Relaxed structures: MgCdSi2P4

In MgCdSi2P4, one Si atom in 8 (site 1 of 2) was replaced by B or Ge. All runs used one cell of 32 atoms, in which the atoms and the lattice relaxed.

MgCdSi2P4 (I-4), relaxed in N12 (VASP):
{"group": "I-4", "cell": {"a": 5.627, "c": 10.227}, "sites": [["Cd", "2c", 0, 0.5, 0.25], ["Mg", "2a", 0, 0, 0], ["P", "8g", 0.2057, 0.7465, 0.6228], ["Si", "2b", 0, 0, 0.5], ["Si", "2d", 0, 0.5, 0.75]]}

B substituting for Si (site 1 of 2) in MgCdSi2P4 (I-4), 1 in 8, relaxed in r2SCAN (VASP):
{"group": "I-4", "cell": {"a": 8.035, "c": 20.272}, "sites": [["B", "2a", 0, 0, 0], ["Cd", "8g", 0.2428, 0.2484, 0.8771], ["Mg", "4e", 0, 0, 0.255], ["Mg", "4f", 0, 0.5, 0.505], ["P", "8g", 0.0217, 0.792, 0.9451], ["P", "8g", 0.0224, 0.768, 0.4388], ["P", "8g", 0.0229, 0.2673, 0.1894], ["P", "8g", 0.0284, 0.275, 0.685], ["Si", "2b", 0, 0, 0.5], ["Si", "2c", 0, 0.5, 0.25], ["Si", "2d", 0, 0.5, 0.75], ["Si", "8g", 0.2423, 0.2432, 0.1211]]}

B substituting for Si (site 1 of 2) in MgCdSi2P4 (I-4), 1 in 8, relaxed in PBEsol (VASP):
{"group": "I-4", "cell": {"a": 8.014, "c": 20.187}, "sites": [["B", "2a", 0, 0, 0], ["Cd", "8g", 0.2426, 0.2482, 0.877], ["Mg", "4e", 0, 0, 0.256], ["Mg", "4f", 0, 0.5, 0.5062], ["P", "8g", 0.0197, 0.7933, 0.9454], ["P", "8g", 0.0205, 0.7669, 0.4387], ["P", "8g", 0.0212, 0.2662, 0.1894], ["P", "8g", 0.0274, 0.2753, 0.6841], ["Si", "2b", 0, 0, 0.5], ["Si", "2c", 0, 0.5, 0.25], ["Si", "2d", 0, 0.5, 0.75], ["Si", "8g", 0.2414, 0.2427, 0.1207]]}

B substituting for Si (site 1 of 2) in MgCdSi2P4 (I-4), 1 in 8, relaxed in N12 (VASP):
{"group": "I-4", "cell": {"a": 7.934, "c": 20.045}, "sites": [["B", "2a", 0, 0, 0], ["Cd", "8g", 0.2432, 0.2483, 0.877], ["Mg", "4e", 0, 0, 0.255], ["Mg", "4f", 0, 0.5, 0.5054], ["P", "8g", 0.0215, 0.7916, 0.9451], ["P", "8g", 0.0222, 0.7675, 0.439], ["P", "8g", 0.0229, 0.2669, 0.1895], ["P", "8g", 0.0281, 0.2746, 0.6851], ["Si", "2b", 0, 0, 0.5], ["Si", "2c", 0, 0.5, 0.25], ["Si", "2d", 0, 0.5, 0.75], ["Si", "8g", 0.2426, 0.2432, 0.1211]]}

Ge substituting for Si (site 1 of 2) in MgCdSi2P4 (I-4), 1 in 8, relaxed in r2SCAN (VASP):
{"group": "I-4", "cell": {"a": 8.07, "c": 20.777}, "sites": [["Cd", "8g", 0.248, 0.2493, 0.374], ["Ge", "2a", 0, 0, 0], ["Mg", "4e", 0, 0, 0.2484], ["Mg", "4f", 0, 0.5, 0.0007], ["P", "8g", 0.0234, 0.7643, 0.9361], ["P", "8g", 0.0237, 0.2693, 0.6897], ["P", "8g", 0.0244, 0.7713, 0.4384], ["P", "8g", 0.0248, 0.2719, 0.1883], ["Si", "2b", 0, 0, 0.5], ["Si", "2c", 0, 0.5, 0.25], ["Si", "2d", 0, 0.5, 0.75], ["Si", "8g", 0.248, 0.2489, 0.6257]]}

Ge substituting for Si (site 1 of 2) in MgCdSi2P4 (I-4), 1 in 8, relaxed in PBEsol (VASP):
{"group": "I-4", "cell": {"a": 8.043, "c": 20.761}, "sites": [["Cd", "8g", 0.2477, 0.2492, 0.374], ["Ge", "2a", 0, 0, 0], ["Mg", "4e", 0, 0, 0.2483], ["Mg", "4f", 0, 0.5, 0.0005], ["P", "8g", 0.0215, 0.7641, 0.9358], ["P", "8g", 0.0222, 0.2688, 0.6894], ["P", "8g", 0.0229, 0.7708, 0.4381], ["P", "8g", 0.0232, 0.2715, 0.188], ["Si", "2b", 0, 0, 0.5], ["Si", "2c", 0, 0.5, 0.25], ["Si", "2d", 0, 0.5, 0.75], ["Si", "8g", 0.2482, 0.249, 0.6257]]}

Ge substituting for Si (site 1 of 2) in MgCdSi2P4 (I-4), 1 in 8, relaxed in N12 (VASP):
{"group": "I-4", "cell": {"a": 7.967, "c": 20.573}, "sites": [["Cd", "8g", 0.2478, 0.249, 0.3738], ["Ge", "2a", 0, 0, 0], ["Mg", "4e", 0, 0, 0.2481], ["Mg", "4f", 0, 0.5, 0.0006], ["P", "8g", 0.0232, 0.7633, 0.9359], ["P", "8g", 0.0237, 0.2687, 0.6899], ["P", "8g", 0.0242, 0.7709, 0.4384], ["P", "8g", 0.0248, 0.2717, 0.1883], ["Si", "2b", 0, 0, 0.5], ["Si", "2c", 0, 0.5, 0.25], ["Si", "2d", 0, 0.5, 0.75], ["Si", "8g", 0.2478, 0.2487, 0.6258]]}
